Relaxed structures: Y2VPO8

Biaxial strain was applied to Y2VPO8 in the (001) plane. Positive strain is tensile. The atoms and the rest of the lattice relaxed, so that the only stress is the imposed one.

Y2VPO8 (I-4m2), -1% biaxial strain in the (001) plane, relaxed in r2SCAN (VASP):
{"group": "I-4m2", "cell": {"a": 6.956, "c": 6.195}, "sites": [["O", "8i", 0, 0.1736, 0.345], ["O", "8i", 0, 0.3142, 0.9287], ["P", "2b", 0, 0, 0.5], ["V", "2d", 0, 0.5, 0.75], ["Y", "2a", 0, 0, 0], ["Y", "2c", 0, 0.5, 0.25]]}

Y2VPO8 (I-4m2), -1% biaxial strain in the (001) plane, relaxed in PBEsol (VASP):
{"group": "I-4m2", "cell": {"a": 6.938, "c": 6.161}, "sites": [["O", "8i", 0, 0.1748, 0.3426], ["O", "8i", 0, 0.3139, 0.9296], ["P", "2b", 0, 0, 0.5], ["V", "2d", 0, 0.5, 0.75], ["Y", "2a", 0, 0, 0], ["Y", "2c", 0, 0.5, 0.25]]}

Y2VPO8 (I-4m2), -2% biaxial strain in the (001) plane, relaxed in r2SCAN (VASP):
{"group": "I-4m2", "cell": {"a": 6.886, "c": 6.233}, "sites": [["O", "8i", 0, 0.1748, 0.3456], ["O", "8i", 0, 0.3135, 0.9283], ["P", "2b", 0, 0, 0.5], ["V", "2d", 0, 0.5, 0.75], ["Y", "2a", 0, 0, 0], ["Y", "2c", 0, 0.5, 0.25]]}

Y2VPO8 (I-4m2), -2% biaxial strain in the (001) plane, relaxed in PBEsol (VASP):
{"group": "I-4m2", "cell": {"a": 6.868, "c": 6.199}, "sites": [["O", "8i", 0, 0.1759, 0.3432], ["O", "8i", 0, 0.3132, 0.9293], ["P", "2b", 0, 0, 0.5], ["V", "2d", 0, 0.5, 0.75], ["Y", "2a", 0, 0, 0], ["Y", "2c", 0, 0.5, 0.25]]}

Y2VPO8 (I-4m2), -3% biaxial strain in the (001) plane, relaxed in r2SCAN (VASP):
{"group": "I-4m2", "cell": {"a": 6.815, "c": 6.275}, "sites": [["O", "8i", 0, 0.1759, 0.3463], ["O", "8i", 0, 0.313, 0.928], ["P", "2b", 0, 0, 0.5], ["V", "2d", 0, 0.5, 0.75], ["Y", "2a", 0, 0, 0], ["Y", "2c", 0, 0.5, 0.25]]}

Y2VPO8 (I-4m2), -3% biaxial strain in the (001) plane, relaxed in PBEsol (VASP):
{"group": "I-4m2", "cell": {"a": 6.798, "c": 6.241}, "sites": [["O", "8i", 0, 0.177, 0.3439], ["O", "8i", 0, 0.3127, 0.9289], ["P", "2b", 0, 0, 0.5], ["V", "2d", 0, 0.5, 0.75], ["Y", "2a", 0, 0, 0], ["Y", "2c", 0, 0.5, 0.25]]}

Y2VPO8 (I-4m2), -3% biaxial strain in the (001) plane, relaxed in LDA (GPAW):
{"group": "I-4m2", "cell": {"a": 6.712, "c": 6.179}, "sites": [["O", "8i", 0, 0.1784, 0.3422], ["O", "8i", 0, 0.3129, 0.9279], ["P", "2b", 0, 0, 0.5], ["V", "2d", 0, 0.5, 0.75], ["Y", "2a", 0, 0, 0], ["Y", "2c", 0, 0.5, 0.25]]}

Y2VPO8 (I-4m2), -3% biaxial strain in the (001) plane, other dimensions held, relaxed in r2SCAN (VASP):
{"group": "I-4m2", "cell": {"a": 6.815, "c": 6.161}, "sites": [["O", "8i", 0, 0.1761, 0.345], ["O", "8i", 0, 0.3126, 0.9292], ["P", "2b", 0, 0, 0.5], ["V", "2d", 0, 0.5, 0.75], ["Y", "2a", 0, 0, 0], ["Y", "2c", 0, 0.5, 0.25]]}

Y2VPO8 (I-4m2), -3% biaxial strain in the (001) plane, other dimensions held, relaxed in PBEsol (VASP):
{"group": "I-4m2", "cell": {"a": 6.798, "c": 6.126}, "sites": [["O", "8i", 0, 0.1772, 0.3426], ["O", "8i", 0, 0.3123, 0.9302], ["P", "2b", 0, 0, 0.5], ["V", "2d", 0, 0.5, 0.75], ["Y", "2a", 0, 0, 0], ["Y", "2c", 0, 0.5, 0.25]]}
